Relaxed structures from a DFT study of C on B's site in BP (F-43m); neutral

They can include metastable forms, forms that only their symmetry keeps from distorting, and reference structures, such as a clean host or a free molecule. Many lattices were held, and may come from another functional.

A supercell with the defect (31 B, 1 C and 32 P atoms, net moment 1 μB), relaxed in r2SCAN:
64
Lattice="0 9.0641 0 -9.0641 0 0 0 0 9.0641" pbc="T T T"
B -4.532 0 0
C 0 0 0
B -2.254 2.254 0.009
B -4.532 4.532 0
B 0 4.532 0
B -6.81 6.81 0.009
P -7.942 1.122 1.123
P -3.399 1.136 1.136
P -5.673 3.391 1.135
P -1.136 3.399 1.136
P -7.929 5.665 1.136
P -3.391 5.673 1.135
P -5.665 7.929 1.136
P -1.122 7.942 1.122
B -2.254 0.009 2.254
B -4.534 2.266 2.266
B -0.009 2.254 2.254
B -6.798 4.53 2.266
B -2.266 4.534 2.266
B -9.055 6.81 2.254
B -4.53 6.798 2.266
B -6.81 9.055 2.254
P -5.673 1.135 3.391
P -1.136 1.136 3.399
P -7.929 3.391 3.391
P -3.399 3.399 3.399
P -5.665 5.665 3.399
P -1.135 5.673 3.391
P -7.929 7.929 3.399
P -3.391 7.929 3.391
B -4.532 0 4.532
B 0 0 4.532
B -6.798 2.266 4.531
B -2.266 2.266 4.534
B -4.532 4.532 4.532
B 0 4.532 4.532
B -6.798 6.798 4.534
B -2.266 6.798 4.531
P -7.929 1.136 5.666
P -3.391 1.135 5.673
P -5.665 3.399 5.665
P -1.135 3.391 5.673
P -7.929 5.673 5.673
P -3.399 5.665 5.665
P -5.673 7.929 5.673
P -1.136 7.929 5.666
B -6.81 0.009 6.81
B -9.055 2.254 6.81
B -4.53 2.266 6.799
B -6.798 4.534 6.799
B -2.266 4.53 6.799
B -4.534 6.798 6.799
B -0.009 6.81 6.81
B -2.254 9.055 6.81
P -5.665 1.136 7.929
P -1.122 1.122 7.942
P -7.929 3.399 7.929
P -3.391 3.391 7.929
P -5.673 5.673 7.929
P -1.136 5.665 7.929
P -7.942 7.942 7.942
P -3.399 7.929 7.929
B -6.81 2.254 9.055
B -2.254 6.81 9.055

A supercell with the defect (107 B, 1 C and 108 P atoms, net moment 1 μB), relaxed in r2SCAN:
216
Lattice="0 13.5962 0 -13.5962 0 0 0 0 13.5962" pbc="T T T"
B -9.066 -0.001 0.001
B -4.53 0.001 -0.001
C -0.001 -0.001 0.001
B -6.798 2.265 0
B -2.253 2.252 0.009
B -4.527 4.528 0.001
B -0.001 4.53 0.001
B -11.331 6.798 0
B -6.798 6.798 -0.001
B -2.265 6.798 -0.001
B -9.068 9.069 0.001
B 0.001 9.066 -0.001
B -11.344 11.343 0.009
B -6.798 11.331 -0.001
P -12.478 1.118 1.125
P -7.931 1.132 1.133
P -3.4 1.136 1.135
P -10.209 3.387 1.135
P -5.666 3.398 1.133
P -1.136 3.398 1.136
P -12.465 5.665 1.133
P -7.934 5.663 1.134
P -3.398 5.666 1.134
P -10.198 7.93 1.133
P -5.663 7.933 1.133
P -1.133 7.93 1.133
P -12.461 10.196 1.135
P -7.931 10.198 1.134
P -3.388 10.208 1.135
P -10.198 12.46 1.136
P -5.666 12.464 1.133
P -1.116 12.48 1.116
B -6.798 0.001 2.265
B -2.251 0.014 2.251
B -9.067 2.263 2.263
B -4.532 2.267 2.266
B -0.009 2.252 2.253
B -11.333 4.529 2.263
B -6.798 4.532 2.265
B -2.267 4.534 2.267
B -9.065 6.798 2.265
B -4.53 6.799 2.265
B 0.001 6.798 2.265
B -11.329 9.064 2.266
B -6.797 9.066 2.265
B -2.263 9.069 2.263
B -13.582 11.346 2.251
B -9.062 11.329 2.267
B -4.528 11.333 2.263
B -11.344 13.587 2.253
P -10.207 1.133 3.389
P -5.665 1.133 3.398
P -1.135 1.136 3.4
P -12.463 3.389 3.389
P -7.933 3.397 3.398
P -3.399 3.399 3.399
P -10.199 5.663 3.398
P -5.665 5.665 3.399
P -1.134 5.666 3.398
P -12.463 7.931 3.398
P -7.931 7.931 3.399
P -3.398 7.933 3.398
P -10.197 10.197 3.399
P -5.664 10.198 3.398
P -1.135 10.208 3.388
P -12.461 12.461 3.4
P -7.931 12.463 3.398
P -3.388 12.462 3.388
B -9.068 -0.001 4.527
B -4.526 0.003 4.526
B 0.001 0.001 4.53
B -11.333 2.264 4.528
B -6.798 2.265 4.531
B -2.266 2.267 4.532
B -9.065 4.531 4.531
B -4.532 4.533 4.532
B -0.001 4.528 4.527
B -11.331 6.798 4.531
B -6.798 6.798 4.531
B -2.265 6.799 4.53
B -13.593 9.071 4.526
B -9.063 9.064 4.532
B -4.53 9.066 4.531
B -11.329 11.33 4.532
B -6.797 11.332 4.53
B -2.263 11.333 4.528
P -12.464 1.132 5.665
P -7.934 1.132 5.663
P -3.398 1.133 5.665
P -10.199 3.397 5.664
P -5.666 3.398 5.666
P -1.133 3.398 5.666
P -12.464 5.663 5.663
P -7.932 5.665 5.665
P -3.399 5.665 5.665
P -10.198 7.931 5.666
P -5.665 7.931 5.665
P -1.133 7.933 5.663
P -12.463 10.198 5.665
P -7.931 10.197 5.665
P -3.398 10.198 5.664
P -10.198 12.463 5.666
P -5.663 12.463 5.663
P -1.133 12.464 5.666
B -11.331 0 6.798
B -6.798 0.001 6.798
B -2.265 0.001 6.798
B -9.065 2.265 6.797
B -4.531 2.265 6.798
B 0 2.265 6.798
B -11.331 4.531 6.797
B -6.798 4.532 6.798
B -2.265 4.532 6.798
B -9.064 6.798 6.798
B -4.531 6.798 6.798
B 0.001 6.798 6.798
B -11.331 9.065 6.798
B -6.798 9.065 6.798
B -2.265 9.066 6.797
B -9.065 11.331 6.798
B -4.53 11.332 6.797
B 0.001 11.331 6.798
P -10.199 1.132 7.931
P -5.663 1.132 7.934
P -1.133 1.132 7.931
P -12.464 3.397 7.931
P -7.931 3.398 7.931
P -3.398 3.397 7.933
P -10.198 5.665 7.931
P -5.665 5.665 7.932
P -1.134 5.663 7.934
P -12.464 7.933 7.934
P -7.932 7.931 7.932
P -3.399 7.931 7.931
P -10.199 10.198 7.933
P -5.665 10.197 7.931
P -1.134 10.198 7.931
P -12.465 12.463 7.931
P -7.934 12.462 7.934
P -3.398 12.463 7.931
B -9.07 0.002 9.07
B -4.527 -0.001 9.068
B -0.001 -0.001 9.066
B -11.329 2.267 9.064
B -6.797 2.265 9.065
B -2.263 2.263 9.067
B -13.594 4.526 9.07
B -9.064 4.533 9.064
B -4.531 4.531 9.065
B -11.331 6.799 9.065
B -6.798 6.798 9.064
B -2.265 6.798 9.065
B -9.065 9.065 9.065
B -4.532 9.064 9.063
B -0.001 9.069 9.068
B -11.333 11.333 9.067
B -6.798 11.331 9.065
B -2.267 11.329 9.062
P -12.462 1.134 10.198
P -7.931 1.132 10.199
P -3.389 1.133 10.207
P -10.197 3.399 10.197
P -5.664 3.397 10.199
P -1.135 3.387 10.209
P -12.464 5.665 10.199
P -7.931 5.665 10.198
P -3.398 5.663 10.199
P -10.199 7.932 10.199
P -5.666 7.931 10.198
P -1.133 7.93 10.198
P -12.463 10.207 10.207
P -7.933 10.198 10.199
P -3.399 10.197 10.197
P -10.209 12.461 10.209
P -5.666 12.463 10.198
P -1.136 12.46 10.198
B -11.344 0.01 11.344
B -6.798 0 11.331
B -13.586 2.252 11.344
B -9.064 2.267 11.329
B -4.528 2.264 11.333
B -11.329 4.532 11.329
B -6.797 4.531 11.331
B -2.263 4.529 11.333
B -9.065 6.799 11.331
B -4.531 6.798 11.331
B 0 6.798 11.331
B -11.333 9.068 11.333
B -6.798 9.065 11.331
B -2.266 9.064 11.329
B -9.067 11.333 11.333
B -4.532 11.33 11.329
B -0.009 11.343 11.344
B -2.253 13.587 11.344
P -10.198 1.134 12.462
P -5.665 1.132 12.464
P -1.125 1.118 12.478
P -12.462 3.398 12.462
P -7.931 3.397 12.464
P -3.389 3.389 12.463
P -10.199 5.665 12.464
P -5.663 5.663 12.464
P -1.133 5.665 12.465
P -12.464 7.931 12.464
P -7.934 7.933 12.464
P -3.398 7.931 12.463
P -10.207 10.207 12.463
P -5.665 10.198 12.463
P -1.135 10.196 12.461
P -12.478 12.471 12.478
P -7.931 12.463 12.465
P -3.4 12.461 12.461
B -11.344 2.252 13.586
B -9.07 4.526 13.594
B -4.526 9.071 13.593
B -2.251 11.346 13.582

A supercell with the defect (31 B, 1 C and 32 P atoms, net moment 1 μB), relaxed in HSE06 with r2SCAN's correction to the forces for the k-mesh:
64
Lattice="0 9.0329 0 -9.0329 0 0 0 0 9.0329" pbc="T T T"
B -2.244 2.247 0.008
B -6.786 6.789 0.008
P -7.919 1.114 1.116
P -3.389 1.13 1.133
P -5.656 3.377 1.133
P -1.133 3.386 1.133
P -7.903 5.644 1.133
P -3.38 5.653 1.133
P -5.647 7.9 1.133
P -1.117 7.916 1.117
B -2.245 0.011 2.245
B -0.008 2.247 2.244
B -9.022 6.788 2.245
B -6.786 9.024 2.244
B -4.517 2.259 2.257
B -6.774 4.516 2.257
B -2.257 4.52 2.257
B -4.513 6.776 2.257
P -5.655 1.13 3.38
P -1.133 1.13 3.389
P -7.903 3.377 3.38
P -3.389 3.386 3.389
P -5.647 5.644 3.389
P -1.133 5.653 3.38
P -7.903 7.9 3.389
P -3.38 7.9 3.38
B -9.031 0.001 4.515
B -4.515 0.001 4.515
B -6.774 2.259 4.513
B -2.257 2.259 4.517
B -9.032 4.518 4.515
B -4.515 4.518 4.515
B -6.774 6.776 4.517
B -2.257 6.776 4.513
P -7.903 1.13 5.647
P -5.647 3.386 5.647
P -3.389 5.644 5.647
P -1.133 7.9 5.647
P -3.38 1.13 5.655
P -1.133 3.377 5.656
P -7.903 5.653 5.655
P -5.656 7.9 5.656
B -6.786 0.011 6.786
B -9.022 2.247 6.786
B -4.513 2.259 6.774
B -6.774 4.52 6.774
B -2.257 4.516 6.774
B -4.517 6.776 6.774
B -0.008 6.789 6.786
B -2.244 9.024 6.786
P -5.647 1.13 7.903
P -1.115 1.114 7.919
P -7.903 3.386 7.903
P -3.38 3.377 7.903
P -1.133 5.644 7.903
P -5.655 5.653 7.903
P -7.919 7.917 7.919
P -3.389 7.9 7.903
C -9.031 0.002 9.031
B -4.515 0.001 9.031
B -6.786 2.247 9.022
B -9.031 4.518 9.031
B -4.515 4.518 9.032
B -2.245 6.788 9.022

A supercell with the defect (31 B, 1 C and 32 P atoms, net moment 1 μB), relaxed in PBEsol with r2SCAN's correction to the forces for the k-mesh:
64
Lattice="0 9.0421 0 -9.0421 0 0 0 0 9.0421" pbc="T T T"
B -2.247 2.25 0.008
B -6.792 6.796 0.008
P -7.926 1.116 1.117
P -3.392 1.131 1.134
P -5.661 3.381 1.134
P -1.134 3.39 1.134
P -7.911 5.65 1.134
P -3.384 5.658 1.134
P -5.652 7.908 1.134
P -1.121 7.921 1.121
B -2.248 0.01 2.248
B -0.008 2.25 2.247
B -9.032 6.795 2.248
B -6.792 9.034 2.247
B -4.521 2.262 2.259
B -6.781 4.521 2.259
B -2.259 4.524 2.259
B -4.518 6.783 2.259
P -5.661 1.131 3.384
P -1.134 1.131 3.392
P -7.911 3.381 3.384
P -3.392 3.389 3.392
P -5.653 5.65 3.392
P -1.134 5.658 3.384
P -7.911 7.908 3.392
P -3.384 7.908 3.384
B -9.04 0.002 4.519
B -4.52 0.001 4.52
B -6.78 2.262 4.517
B -2.259 2.261 4.521
B -9.041 4.522 4.52
B -4.52 4.523 4.52
B -6.781 6.783 4.521
B -2.259 6.783 4.518
P -7.91 1.132 5.652
P -3.384 1.131 5.661
P -5.653 3.389 5.653
P -1.134 3.381 5.661
P -7.911 5.658 5.661
P -3.392 5.65 5.653
P -5.661 7.908 5.661
P -1.134 7.908 5.652
B -6.792 0.011 6.792
B -9.031 2.25 6.792
B -4.517 2.262 6.78
B -6.78 4.525 6.78
B -2.259 4.521 6.781
B -4.521 6.783 6.781
B -0.008 6.795 6.792
B -2.247 9.034 6.792
P -5.652 1.132 7.91
P -1.117 1.116 7.926
P -7.91 3.39 7.91
P -3.384 3.381 7.911
P -1.134 5.65 7.911
P -5.661 5.658 7.911
P -7.926 7.925 7.926
P -3.392 7.908 7.911
C -9.041 0.001 9.041
B -4.519 0.002 9.04
B -6.792 2.25 9.031
B -9.04 4.523 9.04
B -4.52 4.522 9.041
B -2.248 6.795 9.032
